Relaxed structures: PdNi6

The amount of Co in PdNi6 was varied, by putting it in place of one Ni atom (site 2 of 3) in cells of 28 and 7 atoms. In each cell the atoms and the lattice relaxed.

Co substituting for Ni (site 2 of 3) in PdNi6 (R-3m), 4.17% Co, spin-polarized, relaxed in PBEsol:
{"group": "R3m", "cell": {"a": 5.042, "c": 42.469}, "sites": [["Co", "3a", 0, 0, 0.4304], ["Ni", "3a", 0, 0, 0.1436], ["Ni", "3a", 0, 0, 0.282], ["Ni", "3a", 0, 0, 0.5694], ["Ni", "3a", 0, 0, 0.718], ["Ni", "3a", 0, 0, 0.8567], ["Ni", "9b", 0.0003, 0.5001, 0.2819], ["Ni", "9b", 0.0011, 0.5006, 0.1434], ["Ni", "9b", 0.1667, 0.3334, 0.764], ["Ni", "9b", 0.1667, 0.3334, 0.1898], ["Ni", "9b", 0.1668, 0.3337, 0.9027], ["Ni", "9b", 0.167, 0.3341, 0.0515], ["Pd", "3a", 0, 0, 0.9999], ["Pd", "9b", 0, 0.5, 0]]}

Co substituting for Ni (site 2 of 3) in PdNi6 (R-3m), 16.7% Co, spin-polarized, relaxed in PBEsol:
7
Lattice="-1.2589 2.1805 0 1.2589 2.1805 0 1.2589 -0.7268 -14.1889" pbc="T T T"
Ni 1.259 0.727 -13.197
Ni 0 1.454 -11.232
Ni 1.259 2.18 -9.283
Pd 1.259 0.727 -7.097
Ni 0 1.454 -4.9
Co 1.259 2.18 -2.959
Ni 0 2.907 -0.993
